Crystal record: HfPt3S3Se5 (Pm)

The starting structure is that of PtSe2 (P-3m1), with 1/4 of the Pt replaced by Hf and 3/8 of the Se replaced by S in one ordered arrangement.

How was it computed?
Structure relaxed by r2SCAN+D3(BJ) in the program VASP. Also run on that structure: the hybrid HSE06 (VASP).

Computing times, on virtual CPUs of a shared server
Method | k-points | One run
r2SCAN+D3(BJ) (VASP) | 5×7×2 | not given
r2SCAN+D3(BJ) (GPAW) | 5×7×2 | 5.4 min on 8 CPUs
r2SCAN+rVV10 (VASP) | 5×7×2 | not given
HSE06 (VASP) | 3×4×1 | not given
One run is the wall time to compute the 12-atom cell from scratch, at fixed geometry with those k-points, plus any analysis of its bands, orbitals and charges, which differs between methods.

The HSE06 k-mesh misses a band edge, which was reached by a step of 0.30 eV along the r2SCAN+D3(BJ) bands. Spin-orbit coupling is left out of the properties listed below, though the crystal holds Pt. The formation energy's elemental references include the S8 molecule. In r2SCAN+D3(BJ), the conduction edge lies off the points of symmetry and was only roughly located, which at times puts the electron mass 10% or more off.

What does the calculation predict?
Property | Method and value
Band gap (eV) | r2SCAN+D3(BJ) gives 0.51, HSE06 gives 0.88
Formation energy (eV/atom) | r2SCAN+D3(BJ) gives −0.745
Volume per atom (Å³) | r2SCAN+D3(BJ) gives 21.52
Harmonic-mean electron mass (m_e) | r2SCAN+D3(BJ) gives 0.499

In r2SCAN+D3(BJ) the gap is indirect; the valence edge is mainly Se p and S p. PBE+D3(BJ) in the program VASP disagrees on the band gap, giving 0.00 eV. Local-orbital LDA in the program GPAW disagrees on the band gap, giving 0.25 eV.

Where are the atoms?
data_HfPt3S3Se5
_symmetry_space_group_name_H-M 'Pm'
_symmetry_Int_Tables_number 6
_cell_length_a 5.707
_cell_length_b 3.659
_cell_length_c 12.374
_cell_angle_alpha 90
_cell_angle_beta 91.41
_cell_angle_gamma 90
loop_
_atom_site_label
_atom_site_fract_x
_atom_site_fract_y
_atom_site_fract_z
S1 0.8035 0.5 0.4151
S2 0.2383 0 0.8255
S3 0.7158 0.5 0.9109
Se1 0.2502 0.5 0.0812
Se2 0.757 0 0.1745
Se3 0.2537 0 0.3368
Se4 0.2309 0.5 0.5943
Se5 0.7617 0 0.6685
Hf1 0.9776 0 0.9815
Pt1 0.0127 0.5 0.251
Pt2 0.0077 0 0.5015
Pt3 0.9909 0.5 0.7592